Cs3Na3Sb2 (P3m1)

Cs3Na3Sb2 was modelled from Cs3Rb3Bi2 (P3m1) by replacing Rb by Na, then replacing Bi by Sb.

VASP relaxed the cell in HSE06, with PBE PAW potentials (Na_pv, Sb_GW, Cs_sv), a 450 eV cutoff, Gaussian smearing of 0.02 eV, 25% exact exchange screened at 0.2 1/Å, and energies, forces and stresses corrected to twice the k-points along each axis by r2SCAN's change. A copy was also relaxed with r2SCAN (VASP) and the machine-learned potential MACE-MPA-0.

Computing times, on virtual CPUs of a shared Intel Xeon server
Method | k-points | One run
HSE06 (VASP) | 4×4×2 | 6.3 min on 16 CPUs
r2SCAN (VASP) | 5×5×2 | 4 min on 1 CPU
SCAN (VASP) | 5×5×2 | 9.2 min on 1 CPU
PBE0 (VASP) | 3×3×1 | 2.8 min on 2 CPUs
MACE-MPA-0 | n/a | under 1 s on 1 CPU
One run is the wall time to compute the 8-atom cell from scratch, at fixed geometry with those k-points, plus any analysis of its bands, orbitals and charges, which differs between methods. Semilocal runs correct the energies, forces and stresses of HSE06 (VASP) for a coarse k-mesh, and a single run's time leaves them out.

Spin-orbit coupling is left out of the properties listed below, though the crystal holds Sb. The HSE06 k-mesh is coarse, which can put its gap about 0.05 eV off.

data_Cs3Na3Sb2
_symmetry_space_group_name_H-M 'P3m1'
_symmetry_Int_Tables_number 156
_cell_length_a 5.582
_cell_length_b 5.582
_cell_length_c 13.139
_cell_angle_alpha 90
_cell_angle_beta 90
_cell_angle_gamma 120
loop_
_atom_site_label
_atom_site_fract_x
_atom_site_fract_y
_atom_site_fract_z
Na1 0.3333 0.6667 0.7795
Na2 0.6667 0.3333 0.1679
Na3 0.6667 0.3333 0.7035
Cs1 0 0 0.0019
Cs2 0 0 0.3231
Cs3 0.3333 0.6667 0.5089
Sb1 0 0 0.6915
Sb2 0.3333 0.6667 0.1776

At 0 K, MACE-MPA-0 finds a vibration that is very soft or unstable.

Method | Band gap (eV) | Formation energy (eV/atom) | Volume per atom (Å³) | Bulk modulus (GPa)
HSE06 | 0.58 | −0.437 | 44.33 | n/a
r2SCAN | 0.48 | −0.521 | 43.97 | n/a
MACE-MPA-0 | n/a | −0.392 | 45.87 | 10

In HSE06 the valence edge is mainly Sb p; the conduction edge is mainly Sb s and Na s. PBE0 typically makes a semiconductor's gap 0.5 eV too wide. The hybrid PBE0 in the program VASP disagrees on the band gap, giving 1.22 eV. LDA in the program Quantum ESPRESSO disagrees on the band gap, giving 0.04 eV.